AgBC4P4 (P-43m)

AgBC4P4 was derived from AgBC4N4 (P-43m) by replacing N by P.

We optimised the atoms and lattice with plane-wave r2SCAN in our DFT code, keeping the symmetry. We then ran the hybrid HSE06 (our DFT code) on the result. For comparison we relaxed it with PBEsol (our DFT code).

Computing times, on virtual CPUs of a shared AMD EPYC server
Method | k-points | One run
r2SCAN (our DFT code) | 4×4×4 | 29 s on 1 CPU
PBEsol (our DFT code) | 4×4×4 | 14 s on 1 CPU
MS0 (VASP) | 4×4×4 | not given
DSH (VASP) | 3×3×3 | not given
HSE06 (our DFT code) | 3×3×3 | 48 s on 1 CPU
HSE06+BSE (VASP) | 4×4×4 | not given
One run is the wall time to compute the 10-atom cell from scratch, at fixed geometry with those k-points, plus any analysis of its bands, orbitals and charges, which differs between methods. One run of DSH (VASP) leaves out the run for its permittivity. The time of a method with +BSE in its name includes its semilocal bands and screening, but not the run whose gap it borrows.

A machine-learned potential finds that this structure, once disturbed, distorts and gains at least 25 meV per atom. The formation energy's elemental references include diamond-cubic C and orthorhombic P.

data_AgBC4P4
_symmetry_space_group_name_H-M 'P-43m'
_symmetry_Int_Tables_number 215
_cell_length_a 6.492
_cell_length_b 6.492
_cell_length_c 6.492
_cell_angle_alpha 90
_cell_angle_beta 90
_cell_angle_gamma 90
loop_
_atom_site_label
_atom_site_fract_x
_atom_site_fract_y
_atom_site_fract_z
B1 0.5 0.5 0.5
C1 0.3593 0.3593 0.3593
P1 0.2219 0.2219 0.2219
Ag1 0 0 0

Ag has 4 P at 2.50 Å; B has 4 C at 1.58 Å.

Band gap (eV): r2SCAN gives 3.25, HSE06 gives 3.99, PBEsol gives 2.90
Formation energy (eV/atom): r2SCAN gives 0.952, PBEsol gives 1.094
Volume per atom (Å³): r2SCAN gives 27.37, PBEsol gives 26.71
Mean static permittivity: r2SCAN gives 3.9, PBEsol gives 4.1
Bulk modulus (GPa): PBEsol gives 34
Harmonic-mean electron mass (m_e): r2SCAN gives 1.806, PBEsol gives 1.784

In r2SCAN the gap is nearly direct; the valence edge is mainly P p and C p; the conduction edge is mainly P p and C p. The hybrid DSH in the program VASP disagrees on the band gap, giving 5.08 eV. Excitons were added by the Bethe-Salpeter equation (HSE06+BSE, in VASP), on PBEsol bands moved rigidly to the gap of HSE06. In tests, such excitons' binding energies lay up to 35% above those of published calculations. The ions are held still. In a polar crystal their screening weakens the real binding, at times severalfold if it is well under 1 eV. HSE06's gap is often 1 to 3 eV too narrow in a wide-gap crystal, and about 1 eV in a thin film, which puts the excitons too low by as much, and an index up to 15% too high. In HSE06+BSE, the lowest direct exciton's binding energy is 1.42 eV and the lowest bright exciton's energy is 2.90 eV. The binding energy counts from the smallest direct gap, and that exciton is dark or weak.

At 0 K, r2SCAN finds it unstable, with imaginary vibration at the zone centre (down to 47i cm⁻¹). In r2SCAN it is unstable against its elements.